Relaxed structures: CoNi3

In CoNi3, a fraction x of the Ni atoms was replaced by Cu. Every composition used one cell of 8 atoms with 6 of these sites, and the atoms and the lattice relaxed.

CoNi3 (C2/m), spin-polarized, relaxed in PBEsol:
{"group": "C2/m", "cell": {"a": 4.235, "b": 2.447, "c": 8.141, "beta": 100.01}, "sites": [["Co", "2a", 0, 0, 0], ["Ni", "2d", 0, 0.5, 0.5], ["Ni", "4i", 0.2495, 0.5, 0.2483]]}

CoNi3 (C2/m), spin-polarized, relaxed in r2SCAN:
{"group": "C2/m", "cell": {"a": 4.253, "b": 2.452, "c": 8.211, "beta": 99.89}, "sites": [["Co", "2a", 0, 0, 0], ["Ni", "2d", 0, 0.5, 0.5], ["Ni", "4i", 0.2498, 0.5, 0.2493]]}

CoCuNi2 (P2/m), spin-polarized, relaxed in PBEsol:
{"group": "P2/m", "cell": {"a": 4.259, "b": 2.46, "c": 8.215, "beta": 100.09}, "sites": [["Co", "1a", 0, 0, 0], ["Co", "1e", 0.5, 0.5, 0], ["Cu", "2m", 0.2499, 0, 0.7491], ["Ni", "1f", 0, 0.5, 0.5], ["Ni", "1g", 0.5, 0, 0.5], ["Ni", "2n", 0.2491, 0.5, 0.2486]]}

CoCuNi2 (P2/m), spin-polarized, relaxed in r2SCAN:
{"group": "P2/m", "cell": {"a": 4.285, "b": 2.471, "c": 8.291, "beta": 100.04}, "sites": [["Co", "1a", 0, 0, 0], ["Co", "1e", 0.5, 0.5, 0], ["Cu", "2m", 0.2502, 0, 0.7477], ["Ni", "1f", 0, 0.5, 0.5], ["Ni", "1g", 0.5, 0, 0.5], ["Ni", "2n", 0.2486, 0.5, 0.2501]]}

CoCu2Ni (C2/m), spin-polarized, relaxed in PBEsol:
{"group": "C2/m", "cell": {"a": 4.275, "b": 2.467, "c": 8.327, "beta": 99.84}, "sites": [["Co", "2a", 0, 0, 0], ["Cu", "4i", 0.2494, 0, 0.7484], ["Ni", "2d", 0, 0.5, 0.5]]}

CoCu2Ni (C2/m), spin-polarized, relaxed in r2SCAN:
{"group": "C2/m", "cell": {"a": 4.293, "b": 2.478, "c": 8.433, "beta": 99.74}, "sites": [["Co", "2a", 0, 0, 0], ["Cu", "4i", 0.2486, 0, 0.7465], ["Ni", "2d", 0, 0.5, 0.5]]}

Co2Cu5Ni (P2/m), spin-polarized, relaxed in r2SCAN:
{"group": "P2/m", "cell": {"a": 4.309, "b": 2.496, "c": 8.454, "beta": 100.03}, "sites": [["Co", "1a", 0, 0, 0], ["Co", "1e", 0.5, 0.5, 0], ["Cu", "1f", 0, 0.5, 0.5], ["Cu", "2m", 0.2492, 0, 0.7483], ["Cu", "2n", 0.2536, 0.5, 0.2536], ["Ni", "1g", 0.5, 0, 0.5]]}

CoCu3 (C2/m), spin-polarized, relaxed in PBEsol:
{"group": "C2/m", "cell": {"a": 4.309, "b": 2.486, "c": 8.389, "beta": 99.88}, "sites": [["Co", "2a", 0, 0, 0], ["Cu", "2d", 0, 0.5, 0.5], ["Cu", "4i", 0.2495, 0.5, 0.2484]]}
